Relaxed structures: TaNbMn4

One point defect at a time was put into TaNbMn4: Nb vacancy; Mn-on-Nb antisite. The perfect cell has 24 atoms. Its lattice was held, and the atoms relaxed.

A neutral Nb vacancy in TaNbMn4 (F-43m), 24-atom cell, spin-polarized, relaxed in PBEsol (VASP):
{"group": "P-43m", "cell": {"a": 6.732}, "sites": [["Mn", "4e", 0.3777, 0.3777, 0.6223], ["Mn", "12i", 0.1245, 0.1245, 0.6287], ["Nb", "3c", 0, 0.5, 0.5], ["Ta", "4e", 0.2378, 0.2378, 0.2378]]}

A neutral Mn-on-Nb antisite in TaNbMn4 (F-43m), 24-atom cell, spin-polarized, relaxed in PBEsol (VASP):
{"group": "P-43m", "cell": {"a": 6.732}, "sites": [["Mn", "1a", 0, 0, 0], ["Mn", "4e", 0.3762, 0.3762, 0.6238], ["Mn", "12i", 0.1229, 0.1229, 0.6291], ["Nb", "3c", 0, 0.5, 0.5], ["Ta", "4e", 0.2445, 0.2445, 0.2445]]}
